Relaxed structures: HfNbAlC

The Nb and Hf atoms of HfNbAlC were arranged in different patterns on the sites that they share. All patterns used one cell of 16 atoms with 8 of these sites, and the atoms and the lattice relaxed.

HfNbAlC (P63mc), relaxed in PBE:
{"group": "P6_3mc", "cell": {"a": 3.176, "c": 14.27}, "sites": [["Al", "2b", "1/3", "2/3", 0.2457], ["C", "2a", 0, 0, 0.0032], ["Hf", "2b", "1/3", "2/3", 0.912], ["Nb", "2b", "1/3", "2/3", 0.5891]]}

HfNbAlC (P-6m2), P-6m2 order with 0% unlike pairs, relaxed in PBE:
{"group": "P-6m2", "cell": {"a": 3.202, "c": 28.249}, "sites": [["Al", "1e", "2/3", "1/3", 0], ["Al", "1f", "2/3", "1/3", 0.5], ["Al", "2h", "1/3", "2/3", 0.2422], ["C", "2g", 0, 0, 0.121], ["C", "2g", 0, 0, 0.371], ["Hf", "2h", "1/3", "2/3", 0.4158], ["Hf", "2i", "2/3", "1/3", 0.3255], ["Nb", "2h", "1/3", "2/3", 0.0782], ["Nb", "2i", "2/3", "1/3", 0.1633]]}
